MoRhCu (P3m1)

This crystal was modelled from RuRhCu (P3m1; itself made from Rh by substitution) by replacing Ru by Mo.

Method
The DFT code relaxed the cell in PBEsol, with the DFT code's soft PAW datasets, plane waves to 420 eV, Gaussian smearing of 0.1 eV. A copy was also relaxed with the machine-learned potential PET-MAD-S 1.6.

Computing times, on virtual CPUs of a shared Intel Xeon (Granite Rapids) server
Method | k-points | One run
PBEsol | 18×18×6 | 70 s on 1 CPU
r2SCAN | 18×18×6 | 59 s on 1 CPU
PET-MAD-S 1.6 | n/a | under 1 s on 1 CPU
One run is the wall time to compute the 3-atom cell from scratch, at fixed geometry with those k-points, plus any analysis of its bands, orbitals and charges, which differs between methods.

The plasma energy is the unscreened one, from the bands' slopes on the Fermi surface, which was sampled on a fine grid of its own, and not on the k-mesh. It is not the plasmon's energy, which is shifted by transitions between bands. Among metals that have been measured, Drude fits to optical data mostly come within 10% of such values for simple and noble metals. They are up to about 40% lower for transition metals and their compounds, and lower still for strongly correlated ones. The mean over directions is a root mean square. The resistivity is only the part that phonons cause in a perfect, ordered crystal, by the Boltzmann equation with harmonic phonons and no thermal expansion. In tests, half of 39 compounds measured 1.2 to 2 times PBEsol's, in part from their defects. A third measured more, carbides often several times as much, and a few somewhat less. The mean over directions is the inverse of the mean conductivity, and is near a polycrystal's value.

Structure
The crystal is trigonal (P3m1). Its primitive cell in POSCAR format:
MoRhCu
1.0
2.7005 0 0
-1.3503 2.3387 0
0 0 6.4918
Cu Mo Rh
1 1 1
Direct
0 0 0.9967
0.6667 0.3333 0.3381
0.3333 0.6667 0.6652

Properties
Property | PBEsol | PET-MAD-S 1.6
Formation energy (eV/atom) | 0.075 | 0.090
Volume per atom (Å³) | 13.67 | 13.80
Resistivity from phonons at 300 K (mean over directions), in μΩ cm | 21.9 | n/a
Drude plasma energy (mean over directions), in eV | 5.75 | n/a

It has no band gap in PBEsol, and the states at the Fermi level are mainly Mo d and Rh d.

Stability
At 0 K, PBEsol finds no imaginary vibration in a supercell of 96 atoms. In PBEsol it is unstable against its elements.